Tetragonal MnRh2Sn from first principles

MnRh2Sn was built from CrRh2Sn (I4/mmm) by replacing Cr by Mn.

The geometry is from r2SCAN (our DFT code, 500 eV cutoff) under symmetry constraints. Single-point runs followed with PBEsol+SOC (VASP). Values from the hybrid HSE06 (our DFT code) and PBEsol (our DFT code) follow a separate relaxation.

Computing times, on virtual CPUs of a shared AMD EPYC server
Method | k-points | One run
r2SCAN (our DFT code) | 10×10×6 | 2.3 min on 1 CPU
PBEsol (our DFT code) | 10×10×6 | 94 s on 1 CPU
PBEsol+SOC (VASP) | 10×10×6 | not given
MS0 (VASP) | 10×10×6 | not given
revTPSS (VASP) | 10×10×6 | not given
HSE06 (our DFT code) | 8×8×5 | 46 s on 12 CPUs
PBEsol+DMFT (w2dynamics) | 16×16×16 | not given
One run is the wall time to compute the 8-atom cell from scratch, at fixed geometry with those k-points, plus any analysis of its bands, orbitals and charges, which differs between methods. DMFT's k-points and times are for primitive cells, which can have fewer atoms, and one run covers its bands and all the iterations of its loop.

r2SCAN tends to overstate a metal's moments. The formation energy's elemental references include antiferromagnetic fcc Mn. HSE06 tends to make a metal's bands too wide and its moments too large, so a GGA is often nearer to measurement. The density of states is a broadened average over interpolated bands, and can be 20% or more from the value at the Fermi level itself. Bulk MnRh2Sn was computed with one antiparallel order, which can lower its symmetry. At its relaxed geometry under PBEsol, the parallel order ends about 80 meV per magnetic atom higher, and no other order was tried.

The crystal is tetragonal (I4/mmm). Its 8-atom cell in POSCAR format:
MnRh2Sn
1.0
3.012 0 3.012
-3.012 0 3.012
0 -6.7283 0
Mn Rh Sn
2 4 2
Direct
0 0 0
0.5 0.5 0.5
0 0.5 0.75
0.5 0 0.75
0.5 0 0.25
0 0.5 0.25
0 0 0.5
0.5 0.5 0

Property | r2SCAN | HSE06 | PBEsol | PBEsol+SOC
Formation energy (eV/atom) | −0.590 | −0.783 | −0.410 | n/a
Volume per atom (Å³) | 15.26 | 15.31 | 14.84 | n/a
Bulk modulus (GPa) | n/a | 182 | 196 | n/a
Density of states within 0.4 eV of E_F (states/eV per atom) | 0.26 | 0.20 | 0.34 | 0.35
Shear modulus (GPa) | n/a | 79 | 74 | n/a
Debye temperature from elasticity (K) | n/a | 371 | 360 | n/a

It has no band gap in r2SCAN, and the states at the Fermi level are mainly Rh d. It has none in HSE06 either. The machine-learned potential SevenNet-0 disagrees on the shear modulus, giving 28 GPa. Dynamical mean-field theory (PBEsol+DMFT in w2dynamics; U = 6 eV and J = 0.76 eV on Mn d; U = 4.5 eV and J = 0.67 eV on Rh d) describes the paramagnet at 600 K. Such results depend on U and J. The paramagnet is a bad metal, in which d electrons of Mn scatter too strongly to form quasiparticles, so it has no mass enhancement. It has unscreened d moments of up to 3.9 μB.

At 0 K, r2SCAN finds no imaginary vibration at the zone centre.